Relaxed structures: LiAsO3

The amount of Zn in LiAsO3 was varied, by putting it in place of one Li atom in cells of 40 and 20 atoms. In each cell the atoms and the lattice relaxed.

Zn substituting for Li in LiAsO3 (R-3), 12.5% Zn, relaxed in LDA (VASP):
{"group": "R3", "cell": {"a": 9.729, "c": 13.889}, "sites": [["As", "3a", 0, 0, 0.3394], ["As", "3a", 0, 0, 0.6559], ["As", "9b", 0.0004, 0.4989, 0.3411], ["As", "9b", 0.167, 0.3357, 0.9945], ["Li", "3a", 0, 0, 0.1356], ["Li", "9b", 0.0019, 0.5009, 0.8662], ["Li", "9b", 0.008, 0.5055, 0.1341], ["O", "9b", 0.0053, 0.6884, 0.0739], ["O", "9b", 0.0066, 0.1886, 0.0748], ["O", "9b", 0.0131, 0.1577, 0.7418], ["O", "9b", 0.0205, 0.3493, 0.5928], ["O", "9b", 0.023, 0.8498, 0.5911], ["O", "9b", 0.1503, 0.6707, 0.591], ["O", "9b", 0.161, 0.145, 0.2589], ["O", "9b", 0.1706, 0.0217, 0.4085], ["Zn", "3a", 0, 0, 0.8632]]}

Zn substituting for Li in LiAsO3 (R-3), 25% Zn, relaxed in LDA (VASP):
20
Lattice="-4.9143 0 0 2.4572 -4.2559 0 0 2.8373 9.263" pbc="T T T"
As -2.457 -1.419 0.057
O 1.513 -2.708 1.047
O -0.869 -1.591 1.047
O -3.102 0.043 1.047
Zn 0 0 1.915
Li 0 -2.837 2.854
O -1.817 -2.94 3.57
O 0.819 -1.212 3.57
O -1.46 -0.103 3.57
As -2.457 -1.419 4.526
As 0 0 4.768
O -0.938 -1.265 5.676
O -3.35 -0.179 5.676
O -0.627 1.445 5.676
Li -2.457 1.419 6.438
Li -2.457 -1.419 7.354
O 0.635 -1.464 8.232
O -1.586 0.182 8.232
O -3.964 1.282 8.232
As 0 0 9.143
